Hexagonal Ba4Ir2AuZn from first principles

This crystal was derived from Ba4Rh2AuZn (P-6m2) by replacing Rh by Ir.

The geometry is from r2SCAN (our DFT code, 500 eV cutoff) under symmetry constraints. Single-point runs followed with the hybrid HSE06 (our DFT code). Values from PBEsol (our DFT code) and the machine-learned potential SevenNet-0 follow a separate relaxation.

Computing times, on virtual CPUs of a shared AMD EPYC server
Method | k-points | One run
r2SCAN (our DFT code) | 10×10×3 | 1.8 min on 1 CPU
r2SCAN (VASP) | 10×10×3 | not given
PBEsol (our DFT code) | 10×10×3 | 67 s on 1 CPU
r2SCAN+rVV10 (our DFT code) | 10×10×3 | 72 s on 1 CPU
HSE06 (our DFT code) | 8×8×3 | 2.9 min on 8 CPUs
SevenNet-0 | n/a | under 1 s on 1 CPU
One run is the wall time to compute the 8-atom cell from scratch, at fixed geometry with those k-points, plus any analysis of its bands, orbitals and charges, which differs between methods.

HSE06 tends to make a metal's bands too wide and its moments too large, so a GGA is often nearer to measurement. The density of states is a broadened average over interpolated bands, and can be 20% or more from the value at the Fermi level itself.

Hexagonal, P-6m2 (No. 187), with a = 4.535 Å, c = 17.106 Å
Zn 1b (0, 0, 1/2)
Ir 1c (1/3, 2/3, 0), 1d (1/3, 2/3, 1/2)
Ba 2i (2/3, 1/3, 0.3807), 2g (0, 0, 0.1207)
Au 1e (2/3, 1/3, 0)

At 0 K, SevenNet-0 finds a vibration that is very soft or unstable.

Property | Method and value
Formation energy (eV/atom) | r2SCAN gives −0.331, PBEsol gives −0.245, SevenNet-0 gives −0.345
Volume per atom (Å³) | r2SCAN gives 38.08, PBEsol gives 36.12, SevenNet-0 gives 39.41
Density of states at E_F (states/eV per atom) | r2SCAN gives 0.77, HSE06 gives 0.61, PBEsol gives 0.77

It has no band gap in r2SCAN. It has none in HSE06 either.